Relaxed structures: CuAlTi2O6

One point defect at a time was put into CuAlTi2O6: O vacancy (site 1 of 2); Al vacancy; Li interstitial. The perfect cell has 40 atoms. Its lattice was held, and the atoms relaxed.

A neutral O vacancy (site 1 of 2) in CuAlTi2O6 (R3), 40-atom cell, relaxed in PBEsol:
39
Lattice="0 -5.771 -4.4847 -4.9979 2.8855 -4.4847 4.9979 2.8855 -4.4847" pbc="T T T"
Ti 0.04 0.046 -11.464
O 0.879 -1.351 -10.196
O -1.632 -0.06 -10.212
O 0.755 1.467 -10.23
Al -2.515 -1.407 -9.235
Al 2.486 -1.393 -9.219
Al 0.006 2.847 -9.211
Cu -0.334 -0.66 -8.047
O -3.313 -2.575 -7.911
O 1.616 -2.604 -7.908
O 3.943 -1.58 -7.908
O -3.06 -0.067 -7.896
O 1.858 -0.104 -7.893
O -0.853 1.71 -7.885
O 1.466 2.731 -7.915
O -0.561 4.235 -7.889
Ti 2.458 1.434 -7.014
Ti -2.472 1.489 -7.007
Ti 0.054 -2.947 -6.939
Ti -2.473 -1.387 -6.418
Ti 2.521 -1.43 -6.412
Ti 0.005 2.923 -6.428
O 0.853 -4.273 -5.673
O -1.616 -2.909 -5.733
O -1.602 0.09 -5.679
O 3.369 0.076 -5.693
O -4.121 1.383 -5.68
O 0.88 1.404 -5.7
O -1.714 2.914 -5.671
O 3.25 2.907 -5.686
O 0.8 -1.439 -5.65
Al 0.029 0.022 -4.723
Cu 0.003 -2.866 -3.955
Cu -2.483 1.47 -4
Cu 2.531 1.478 -4.006
O -0.861 -1.161 -3.393
O 1.463 -0.126 -3.393
O -0.579 1.358 -3.413
Ti -0.027 -0.041 -1.918

A neutral O vacancy (site 1 of 2) in CuAlTi2O6 (R3), 40-atom cell, relaxed in r2SCAN:
39
Lattice="0 -5.7897 -4.4899 -5.0141 2.8949 -4.4899 5.0141 2.8949 -4.4899" pbc="T T T"
Ti 0.047 0.05 -11.482
O 0.886 -1.358 -10.202
O -1.647 -0.065 -10.217
O 0.758 1.476 -10.244
Al -2.544 -1.414 -9.26
Al 2.499 -1.4 -9.231
Al 0.006 2.853 -9.227
Cu -0.34 -0.68 -8.093
O -3.325 -2.571 -7.924
O 1.618 -2.598 -7.914
O 3.951 -1.599 -7.915
O -3.049 -0.072 -7.909
O 1.884 -0.105 -7.907
O -0.864 1.73 -7.896
O 1.46 2.728 -7.927
O -0.546 4.25 -7.895
Ti 0.048 -2.952 -6.956
Ti 2.461 1.437 -7.03
Ti -2.482 1.493 -7.021
Ti -2.467 -1.392 -6.423
Ti 2.527 -1.435 -6.413
Ti 0.002 2.935 -6.433
O 0.854 -4.291 -5.682
O -1.625 -2.926 -5.738
O 0.804 -1.433 -5.659
O -1.596 0.09 -5.691
O 3.386 0.071 -5.701
O -4.145 1.382 -5.692
O 0.878 1.407 -5.711
O -1.724 2.934 -5.681
O 3.26 2.924 -5.695
Al 0.03 0.025 -4.733
Cu -2.492 1.471 -3.972
Cu 2.542 1.484 -3.979
Cu 0.005 -2.874 -3.916
O -0.872 -1.151 -3.399
O 1.46 -0.139 -3.4
O -0.566 1.362 -3.423
Ti -0.032 -0.042 -1.917

A neutral Li interstitial in CuAlTi2O6 (R3), 40-atom cell, spin-polarized, relaxed in PBEsol:
{"group": "R3", "cell": {"a": 9.996, "c": 13.454}, "sites": [["Al", "3a", 0, 0, 0.6389], ["Al", "9b", 0.0055, 0.5021, 0.6505], ["Cu", "3a", 0, 0, 0.3875], ["Cu", "9b", 0.1651, 0.83, 0.7041], ["Li", "3a", 0, 0, 0.0044], ["O", "9b", 0.0002, 0.6776, 0.9113], ["O", "9b", 0.001, 0.1662, 0.9103], ["O", "9b", 0.0083, 0.1675, 0.5734], ["O", "9b", 0.0274, 0.3472, 0.0812], ["O", "9b", 0.0306, 0.8576, 0.085], ["O", "9b", 0.1461, 0.6802, 0.0803], ["O", "9b", 0.1577, 0.1366, 0.7384], ["O", "9b", 0.1687, 0.4947, 0.916], ["Ti", "3a", 0, 0, 0.1762], ["Ti", "3a", 0, 0, 0.8348], ["Ti", "9b", 0.0004, 0.5043, 0.8555], ["Ti", "9b", 0.1648, 0.3349, 0.4809]]}

A neutral Li interstitial in CuAlTi2O6 (R3), 40-atom cell, spin-polarized, relaxed in r2SCAN:
{"group": "R3", "cell": {"a": 10.028, "c": 13.47}, "sites": [["Al", "3a", 0, 0, 0.6385], ["Al", "9b", 0.0055, 0.5024, 0.6498], ["Cu", "3a", 0, 0, 0.3886], ["Cu", "9b", 0.1647, 0.8307, 0.707], ["Li", "3a", 0, 0, 0.0055], ["O", "9b", 0.0008, 0.6774, 0.9107], ["O", "9b", 0.0013, 0.166, 0.9098], ["O", "9b", 0.008, 0.1665, 0.573], ["O", "9b", 0.0287, 0.3492, 0.0809], ["O", "9b", 0.0339, 0.8574, 0.0838], ["O", "9b", 0.1451, 0.6793, 0.0801], ["O", "9b", 0.1574, 0.1342, 0.7392], ["O", "9b", 0.1675, 0.4927, 0.9162], ["Ti", "3a", 0, 0, 0.1744], ["Ti", "3a", 0, 0, 0.8359], ["Ti", "9b", 0.001, 0.4982, 0.1468], ["Ti", "9b", 0.0027, 0.5047, 0.8558]]}
